Relaxed structures: BiI

One point defect at a time was put into BiI: I vacancy (site 1 of 2); I vacancy (site 2 of 2); Bi interstitial. The perfect cell has 24 atoms. Its lattice was held, and the atoms relaxed.

A neutral I vacancy (site 1 of 2) in BiI (C2/m), 24-atom cell, spin-polarized, relaxed in PBE+D3(BJ) (VASP):
23
Lattice="7.2785 6.5586 -0.0061 -7.2785 6.5586 0.0061 -3.4056 0 9.9127" pbc="T T T"
Bi -2.673 4.493 0.151
Bi 4.753 6.559 0.158
Bi -2.673 8.624 0.151
I -0.146 6.559 1.947
I -0.241 2.201 2.225
I -0.241 10.916 2.225
Bi 1.918 4.361 2.759
Bi 1.918 8.756 2.759
Bi -5.418 6.559 2.919
I 3.867 6.559 3.826
I -3.401 4.372 3.885
I -3.401 8.745 3.885
I 0.199 4.476 6.022
I 0.199 8.641 6.022
I -7.639 6.559 6.098
Bi -5.315 4.849 7.15
Bi 2.159 6.559 7.11
Bi -5.315 8.269 7.15
I -3.24 2.518 7.803
I -3.24 10.6 7.803
Bi -0.711 4.377 9.681
Bi -0.711 8.741 9.681
Bi -8.268 6.559 9.825

A neutral I vacancy (site 2 of 2) in BiI (C2/m), 24-atom cell, relaxed in PBE+D3(BJ) (VASP):
23
Lattice="7.2785 6.5586 -0.0061 -7.2785 6.5586 0.0061 -3.4056 0 9.9127" pbc="T T T"
Bi -2.633 4.35 0.159
Bi -2.633 8.768 0.159
Bi 4.628 6.559 0.314
I -0.261 6.559 2.087
I -0.057 2.189 2.3
I -0.057 10.928 2.3
Bi 2.111 4.733 2.785
Bi 2.111 8.384 2.785
Bi -5.282 6.559 2.889
I -3.349 4.158 3.837
I -3.349 8.96 3.837
I -0.049 4.457 6.029
I -0.049 8.66 6.029
I -7.45 6.559 6.067
Bi -5.433 4.373 7.041
Bi -5.433 8.744 7.041
Bi 1.963 6.559 7.126
I -3.31 6.559 7.648
I -3.255 2.245 7.738
I -3.255 10.872 7.738
Bi -0.846 4.38 9.719
Bi -0.846 8.737 9.719
Bi -8.109 6.559 9.796

A neutral Bi interstitial in BiI (C2/m), 24-atom cell, relaxed in PBE+D3(BJ) (VASP):
25
Lattice="7.2785 6.5586 -0.0061 -7.2785 6.5586 0.0061 -3.4056 0 9.9127" pbc="T T T"
Bi 2.245 8.644 0.033
Bi -2.961 4.326 0.114
Bi -2.726 8.764 0.162
Bi 4.518 6.648 0.327
I -0.345 6.327 0.776
I -0.223 2.362 2.355
I -0.088 11.052 2.435
Bi -5.308 6.723 2.927
Bi 1.885 4.561 3.028
Bi 2.015 8.853 3.07
Bi -0.307 6.92 3.602
I -3.114 4.807 3.703
I -3.179 8.994 3.746
I 3.997 6.609 3.994
I -7.555 6.669 6.111
I -0.318 4.404 6.303
I -0.398 8.735 6.368
Bi -5.616 4.415 7.005
Bi -5.524 8.794 7.056
I -3.403 6.562 7.19
Bi 1.767 6.599 7.246
I -3.464 2.288 7.776
I -3.416 10.987 7.842
Bi -8.304 6.656 9.808
Bi -0.941 4.455 9.878
